ZrNi2Al (P63/mmc)

The starting structure is a calculated one from the Open Quantum Materials Database.

Method
The geometry is from r2SCAN (our DFT code, 500 eV cutoff) under symmetry constraints. Values from the hybrid HSE06 (our DFT code) and PBEsol (our DFT code) follow a separate relaxation.

Computing times, on virtual CPUs of a shared AMD EPYC server
Method | k-points | One run
r2SCAN (our DFT code) | 10×10×5 | 40 s on 1 CPU
PBEsol (our DFT code) | 10×10×5 | 21 s on 1 CPU
SCAN (VASP) | 10×10×5 | not given
HSE06 (our DFT code) | 8×8×4 | 58 s on 4 CPUs
PBEsol+DMFT (w2dynamics) | 12×12×6 | not given
One run is the wall time to compute the 8-atom cell from scratch, at fixed geometry with those k-points, plus any analysis of its bands, orbitals and charges, which differs between methods. DMFT's k-points and times are for primitive cells, which can have fewer atoms, and one run covers its bands and all the iterations of its loop.

The properties listed below are for a state with no moment on Ni. The resistivity is only the part that phonons cause in a perfect, ordered crystal, by the Boltzmann equation with harmonic phonons and no thermal expansion. In tests, half of 74 compounds measured 1.1 to 2 times r2SCAN's value, or 1.2 to 2.1 times PBEsol's, in part from their defects. A quarter measured more, carbides often several times as much, and a few about a third less than was computed. The mean over directions is the inverse of the mean conductivity, and is near a polycrystal's value. HSE06 tends to make a metal's bands too wide and its moments too large, so a GGA is often nearer to measurement.

Structure
data_ZrNi2Al
_symmetry_space_group_name_H-M 'P63/mmc'
_symmetry_Int_Tables_number 194
_cell_length_a 4.073
_cell_length_b 4.073
_cell_length_c 8.056
_cell_angle_alpha 90
_cell_angle_beta 90
_cell_angle_gamma 120
loop_
_atom_site_label
_atom_site_fract_x
_atom_site_fract_y
_atom_site_fract_z
Al1 0 0 0
Ni1 0.6667 0.3333 0.0832
Zr1 0.3333 0.6667 0.25

Properties
Property | r2SCAN | HSE06 | PBEsol
Formation energy (eV/atom) | −0.643 | −0.662 | −0.647
Volume per atom (Å³) | 14.47 | 14.41 | 14.25
Resistivity from phonons at 300 K (mean over directions), in μΩ cm | 23.5 | n/a | 21.9
Bulk modulus (GPa) | n/a | n/a | 163

It has no band gap in r2SCAN. It has none in HSE06 either. Dynamical mean-field theory (PBEsol+DMFT in w2dynamics; U = 8.5 eV and J = 0.93 eV on Ni d) describes the paramagnet at 600 K. Such results depend on U and J. The paramagnet is a Fermi liquid. It has a mass enhancement of 1.1 and no large unscreened d moment.

Experiment
A sample of this composition has been made, with a cell that fits Fm-3m (quoted by Sreenivasa Reddy et al., 2014).

Stability
At 0 K, r2SCAN finds no imaginary vibration in a supercell of 256 atoms.